Relaxed structures: K3ErV2O8

The amount of Ti in K3ErV2O8 was varied, by putting it in place of one V atom in cells of 42 and 28 atoms. In each cell the atoms and the lattice relaxed.

K3ErV2O8 (P-3m1), spin-polarized, relaxed in HSE06 (VASP):
{"group": "P-3m1", "cell": {"a": 5.91, "c": 7.627}, "sites": [["Er", "1b", 0, 0, 0.5], ["K", "1a", 0, 0, 0], ["K", "2d", "1/3", "2/3", 0.3081], ["O", "2d", "1/3", "2/3", 0.97], ["O", "6i", 0.1751, 0.3502, 0.6766], ["V", "2d", "1/3", "2/3", 0.7555]]}
